Relaxed structures: NiSi

The outermost plane of Ni on both faces of a (001) film of NiSi was replaced by Co, Pd or Pt. The film has 16 atoms in its cell. They relaxed, at the in-plane lattice that an earlier step gave it.

A (001) film of NiSi, about 11 Å thick, with Co for the outermost Ni, relaxed in PBEsol (VASP):
16
Lattice="5.1168 0 0 0 3.3525 0 0 0 22.5709" pbc="T T F"
Si 4.102 2.514 6.596
Co 2.691 0.838 6.887
Ni 0.11 0.838 7.518
Si 1.658 2.514 7.983
Si 3.488 0.838 8.996
Ni 5.081 2.514 9.567
Ni 2.517 2.514 10.246
Si 0.919 0.838 10.806
Si 4.197 2.514 11.765
Ni 2.6 0.838 12.325
Ni 0.035 0.838 13.004
Si 1.629 2.514 13.574
Si 3.459 0.838 14.588
Ni 5.007 2.514 15.052
Co 2.426 2.514 15.684
Si 1.015 0.838 15.975
